Relaxed structures: HfNbO4

One point defect at a time was put into HfNbO4: Nb vacancy; Hf-on-Nb antisite; Li interstitial. The perfect cell has 24 atoms. Its lattice was held, and the atoms relaxed.

A neutral Nb vacancy in HfNbO4 (P-4m2), 24-atom cell, relaxed in PBE (Quantum ESPRESSO):
{"group": "I-4m2", "cell": {"a": 7.165, "c": 10.305}, "sites": [["Hf", "8h", 0.2495, 0.2505, 0.25], ["Nb", "2a", 0, 0, 0], ["Nb", "4f", 0, 0.5, 0.001], ["O", "8i", 0, 0.1924, 0.8462], ["O", "8i", 0, 0.2583, 0.0831], ["O", "8i", 0, 0.268, 0.3426], ["O", "8i", 0, 0.3008, 0.617]]}

A neutral Hf-on-Nb antisite in HfNbO4 (P-4m2), 24-atom cell, relaxed in PBE (Quantum ESPRESSO):
{"group": "I-4m2", "cell": {"a": 7.165, "c": 10.305}, "sites": [["Hf", "2a", 0, 0, 0], ["Hf", "8h", 0.2484, 0.2516, 0.25], ["Nb", "2b", 0, 0, 0.5], ["Nb", "4f", 0, 0.5, 0.5034], ["O", "8i", 0, 0.2335, 0.8495], ["O", "8i", 0, 0.2344, 0.3504], ["O", "8i", 0, 0.2589, 0.5968], ["O", "8i", 0, 0.2616, 0.0989]]}

A neutral Li interstitial in HfNbO4 (P-4m2), 24-atom cell, relaxed in PBE (Quantum ESPRESSO):
{"group": "I-4m2", "cell": {"a": 7.165, "c": 10.305}, "sites": [["Hf", "2c", 0, 0.5, 0.25], ["Hf", "2d", 0, 0.5, 0.75], ["Hf", "4e", 0, 0, 0.2561], ["Li", "2a", 0, 0, 0], ["Nb", "8g", 0.2444, 0.2444, 0.5], ["O", "8i", 0, 0.2171, 0.9002], ["O", "8i", 0, 0.2218, 0.3986], ["O", "8i", 0, 0.2622, 0.1465], ["O", "8i", 0, 0.2645, 0.6445]]}
